Relaxed structures: Ca2IrSi

In Ca2IrSi, every Ir atom was replaced by Cu, Rh or Pd. Each began in the structure of Ca2IrSi, and the atoms and the lattice relaxed within its symmetry.

Ca2IrSi (Amm2), relaxed in PBEsol (our DFT code):
{"group": "Amm2", "cell": {"a": 4.089, "b": 4.484, "c": 10.231}, "sites": [["Ca", "2a", 0, 0, 0.0001], ["Ca", "2b", 0.5, 0, 0.7105], ["Ir", "2a", 0, 0, 0.3024], ["Si", "2b", 0.5, 0, 0.4051]]}

Ca2IrSi (Amm2), relaxed in LAK (VASP):
{"group": "Amm2", "cell": {"a": 4.148, "b": 4.592, "c": 10.284}, "sites": [["Ca", "2a", 0, 0, 0.9989], ["Ca", "2b", 0.5, 0, 0.7107], ["Ir", "2a", 0, 0, 0.304], ["Si", "2b", 0.5, 0, 0.4045]]}

Ca2IrSi (Amm2), relaxed in OFR2 (VASP):
{"group": "Amm2", "cell": {"a": 4.1, "b": 4.51, "c": 10.203}, "sites": [["Ca", "2a", 0, 0, 0.0003], ["Ca", "2b", 0.5, 0, 0.7105], ["Ir", "2a", 0, 0, 0.3022], ["Si", "2b", 0.5, 0, 0.405]]}

Ca2IrSi (Amm2), relaxed in rev-vdW-DF2 (CP2K):
{"group": "Amm2", "cell": {"a": 4.115, "b": 4.5, "c": 10.28}, "sites": [["Ca", "2a", 0, 0, 0.9998], ["Ca", "2b", 0.5, 0, 0.71], ["Ir", "2a", 0, 0, 0.3015], ["Si", "2b", 0.5, 0, 0.4067]]}

Ca2CuSi (Amm2), relaxed in PBEsol (our DFT code):
{"group": "Amm2", "cell": {"a": 4.231, "b": 4.49, "c": 9.877}, "sites": [["Ca", "2a", 0, 0, 0.9987], ["Ca", "2b", 0.5, 0, 0.7092], ["Cu", "2a", 0, 0, 0.3076], ["Si", "2b", 0.5, 0, 0.4026]]}

Ca2CuSi (Amm2), relaxed in LAK (VASP):
{"group": "Amm2", "cell": {"a": 4.319, "b": 4.574, "c": 9.976}, "sites": [["Ca", "2a", 0, 0, 0.9973], ["Ca", "2b", 0.5, 0, 0.7092], ["Cu", "2a", 0, 0, 0.3085], ["Si", "2b", 0.5, 0, 0.4031]]}

Ca2CuSi (Amm2), relaxed in OFR2 (VASP):
{"group": "Amm2", "cell": {"a": 4.237, "b": 4.503, "c": 9.897}, "sites": [["Ca", "2a", 0, 0, 0.9985], ["Ca", "2b", 0.5, 0, 0.7094], ["Cu", "2a", 0, 0, 0.3074], ["Si", "2b", 0.5, 0, 0.4028]]}

Ca2CuSi (Amm2), relaxed in rev-vdW-DF2 (CP2K):
{"group": "Amm2", "cell": {"a": 4.277, "b": 4.496, "c": 9.989}, "sites": [["Ca", "2a", 0, 0, 0.9979], ["Ca", "2b", 0.5, 0, 0.7098], ["Cu", "2a", 0, 0, 0.3049], ["Si", "2b", 0.5, 0, 0.4055]]}

Ca2RhSi (Amm2), relaxed in PBEsol (our DFT code):
{"group": "Amm2", "cell": {"a": 4.087, "b": 4.467, "c": 10.266}, "sites": [["Ca", "2a", 0, 0, 0.9989], ["Ca", "2b", 0.5, 0, 0.7106], ["Rh", "2a", 0, 0, 0.3027], ["Si", "2b", 0.5, 0, 0.4059]]}

Ca2RhSi (Amm2), relaxed in LAK (VASP):
{"group": "Amm2", "cell": {"a": 4.165, "b": 4.576, "c": 10.342}, "sites": [["Ca", "2a", 0, 0, 0.9981], ["Ca", "2b", 0.5, 0, 0.7103], ["Rh", "2a", 0, 0, 0.304], ["Si", "2b", 0.5, 0, 0.4058]]}

Ca2RhSi (Amm2), relaxed in OFR2 (VASP):
{"group": "Amm2", "cell": {"a": 4.102, "b": 4.502, "c": 10.234}, "sites": [["Ca", "2a", 0, 0, 0.9992], ["Ca", "2b", 0.5, 0, 0.7104], ["Rh", "2a", 0, 0, 0.3031], ["Si", "2b", 0.5, 0, 0.4054]]}

Ca2RhSi (Amm2), relaxed in rev-vdW-DF2 (CP2K):
{"group": "Amm2", "cell": {"a": 4.112, "b": 4.491, "c": 10.359}, "sites": [["Ca", "2a", 0, 0, 0.9995], ["Ca", "2b", 0.5, 0, 0.7096], ["Rh", "2a", 0, 0, 0.302], ["Si", "2b", 0.5, 0, 0.407]]}

Ca2PdSi (Amm2), relaxed in PBEsol (our DFT code):
{"group": "Amm2", "cell": {"a": 4.303, "b": 4.488, "c": 9.976}, "sites": [["Ca", "2a", 0, 0, 0.0004], ["Ca", "2b", 0.5, 0, 0.7098], ["Pd", "2a", 0, 0, 0.3035], ["Si", "2b", 0.5, 0, 0.4043]]}

Ca2PdSi (Amm2), relaxed in LAK (VASP):
{"group": "Amm2", "cell": {"a": 4.417, "b": 4.582, "c": 10.024}, "sites": [["Ca", "2a", 0, 0, 0.9989], ["Ca", "2b", 0.5, 0, 0.7107], ["Pd", "2a", 0, 0, 0.3037], ["Si", "2b", 0.5, 0, 0.4048]]}

Ca2PdSi (Amm2), relaxed in OFR2 (VASP):
{"group": "Amm2", "cell": {"a": 4.317, "b": 4.51, "c": 9.958}, "sites": [["Ca", "2a", 0, 0, 0.0005], ["Ca", "2b", 0.5, 0, 0.7099], ["Pd", "2a", 0, 0, 0.3037], ["Si", "2b", 0.5, 0, 0.404]]}

Ca2PdSi (Amm2), relaxed in rev-vdW-DF2 (CP2K):
{"group": "Amm2", "cell": {"a": 4.343, "b": 4.492, "c": 10.054}, "sites": [["Ca", "2a", 0, 0, 0.9999], ["Ca", "2b", 0.5, 0, 0.71], ["Pd", "2a", 0, 0, 0.3013], ["Si", "2b", 0.5, 0, 0.4069]]}

Ca2CuSi (Amm2), held on the lattice of Ca2IrSi, relaxed in r2SCAN (our DFT code):
{"group": "Amm2", "cell": {"a": 4.126, "b": 4.574, "c": 10.229}, "sites": [["Ca", "2a", 0, 0, 0.9964], ["Ca", "2b", 0.5, 0, 0.7107], ["Cu", "2a", 0, 0, 0.3067], ["Si", "2b", 0.5, 0, 0.4043]]}

Ca2CuSi (Amm2), held on the lattice of Ca2IrSi, relaxed in PBEsol (our DFT code):
{"group": "Amm2", "cell": {"a": 4.089, "b": 4.484, "c": 10.232}, "sites": [["Ca", "2a", 0, 0, 0.9963], ["Ca", "2b", 0.5, 0, 0.711], ["Cu", "2a", 0, 0, 0.3036], ["Si", "2b", 0.5, 0, 0.4072]]}

Ca2CuSi (Amm2), held on the lattice of Ca2IrSi, relaxed in LAK (VASP):
{"group": "Amm2", "cell": {"a": 4.145, "b": 4.592, "c": 10.286}, "sites": [["Ca", "2a", 0, 0, 0.9952], ["Ca", "2b", 0.5, 0, 0.7106], ["Cu", "2a", 0, 0, 0.3056], ["Si", "2b", 0.5, 0, 0.4067]]}

Ca2CuSi (Amm2), held on the lattice of Ca2IrSi, relaxed in OFR2 (VASP):
{"group": "Amm2", "cell": {"a": 4.102, "b": 4.511, "c": 10.199}, "sites": [["Ca", "2a", 0, 0, 0.9965], ["Ca", "2b", 0.5, 0, 0.7109], ["Cu", "2a", 0, 0, 0.3041], ["Si", "2b", 0.5, 0, 0.4066]]}

Ca2CuSi (Amm2), held on the lattice of Ca2IrSi, relaxed in rev-vdW-DF2 (CP2K):
{"group": "Amm2", "cell": {"a": 4.115, "b": 4.5, "c": 10.279}, "sites": [["Ca", "2a", 0, 0, 0.9963], ["Ca", "2b", 0.5, 0, 0.711], ["Cu", "2a", 0, 0, 0.3002], ["Si", "2b", 0.5, 0, 0.4106]]}
